Monoclinic Ti5Rh from first principles

Ti5Rh was built from Ta5Rh (C2/m) by replacing Ta by Ti.

We optimised the atoms and lattice with plane-wave r2SCAN in VASP, keeping the symmetry. For comparison we relaxed it with PBEsol (VASP) and the machine-learned potential MACE-MPA-0.

Computing times, on virtual CPUs of a shared Intel Xeon server
Method | k-points | One run
r2SCAN (VASP) | 12×12×6 | 4 min on 8 CPUs
PBEsol (VASP) | 12×12×6 | 3.4 min on 4 CPUs
MACE-MPA-0 | n/a | under 1 s on 1 CPU
One run is the wall time to compute the 6-atom cell from scratch, at fixed geometry with those k-points, plus any analysis of its bands, orbitals and charges, which differs between methods.

The density of states is a broadened average over interpolated bands, and can be 20% or more from the value at the Fermi level itself.

The crystal is monoclinic, C2/m (No. 12), with a = 10.081 Å, b = 3.074 Å, c = 6.670 Å, β = 109.7°. Its sites are Rh 2c (0, 0, 1/2); Ti 2a (0, 0, 0), 4i (0.3296, 0, 0.178), 4i (0.3469, 0, 0.651).

At 0 K, MACE-MPA-0 finds no imaginary vibration in a supercell of 48 atoms.

Method | Formation energy (eV/atom) | Volume per atom (Å³) | Bulk modulus (GPa) | Density of states at E_F (states/eV per atom)
r2SCAN | −0.301 | 16.22 | n/a | 1.33
PBEsol | −0.290 | 15.63 | n/a | 1.43
MACE-MPA-0 | −0.292 | 16.31 | 144 | n/a

It has no band gap in r2SCAN, and the states at the Fermi level are mainly Ti d.